Relaxed structures: SnTi2S5Se

In SnTi2S5Se, a fraction x of the Ti atoms was replaced by Mo. Every composition used one cell of 9 atoms with 2 of these sites, and the atoms and the lattice relaxed.

SnTi2S5Se (Cm), relaxed in r2SCAN+rVV10:
{"group": "Cm", "cell": {"a": 13.406, "b": 3.532, "c": 8.448, "beta": 105.52}, "sites": [["S", "2a", 0.0161, 0.5, 0.7924], ["S", "2a", 0.1452, 0, 0.5152], ["S", "2a", 0.1988, 0, 0.1472], ["S", "2a", 0.2999, 0.5, 0.849], ["S", "2a", 0.3584, 0.5, 0.4856], ["Se", "2a", 0.4785, 0, 0.2151], ["Sn", "2a", 0.4995, 0.5, 0.9956], ["Ti", "2a", 0.1848, 0.5, 0.3353], ["Ti", "2a", 0.3188, 0, 0.6646]]}

SnTi2S5Se (Cm), relaxed in rVV10:
{"group": "Cm", "cell": {"a": 13.388, "b": 3.58, "c": 8.473, "beta": 104.15}, "sites": [["S", "2a", 0.0156, 0.5, 0.7869], ["S", "2a", 0.1437, 0, 0.5156], ["S", "2a", 0.2026, 0, 0.1475], ["S", "2a", 0.2961, 0.5, 0.8491], ["S", "2a", 0.3599, 0.5, 0.4856], ["Se", "2a", 0.4789, 0, 0.2202], ["Sn", "2a", 0.4997, 0.5, 0.9946], ["Ti", "2a", 0.1879, 0.5, 0.3351], ["Ti", "2a", 0.3155, 0, 0.6653]]}

SnTiMoS5Se (Cm), unstable to distortion according to a learned potential, relaxed in rVV10:
{"group": "Cm", "cell": {"a": 13.108, "b": 3.475, "c": 8.661, "beta": 104.65}, "sites": [["Mo", "2a", 0.177, 0.5, 0.3592], ["S", "2a", 0.0214, 0.5, 0.7765], ["S", "2a", 0.1354, 0, 0.5334], ["S", "2a", 0.2003, 0, 0.1647], ["S", "2a", 0.299, 0.5, 0.8388], ["S", "2a", 0.3649, 0.5, 0.4736], ["Se", "2a", 0.4771, 0, 0.2219], ["Sn", "2a", 0.002, 0, 0.9818], ["Ti", "2a", 0.3229, 0, 0.6501]]}

SnMo2S5Se (Cm), relaxed in rVV10:
{"group": "Cm", "cell": {"a": 13.653, "b": 3.388, "c": 8.785, "beta": 109.38}, "sites": [["Mo", "2a", 0.1834, 0.5, 0.3779], ["Mo", "2a", 0.3165, 0, 0.6196], ["S", "2a", 0.1286, 0, 0.531], ["S", "2a", 0.1957, 0, 0.1724], ["S", "2a", 0.3043, 0.5, 0.8251], ["S", "2a", 0.3694, 0.5, 0.4634], ["S", "2a", 0.4815, 0, 0.2166], ["Se", "2a", 0.0234, 0.5, 0.7801], ["Sn", "2a", 0.4972, 0.5, 0.0139]]}
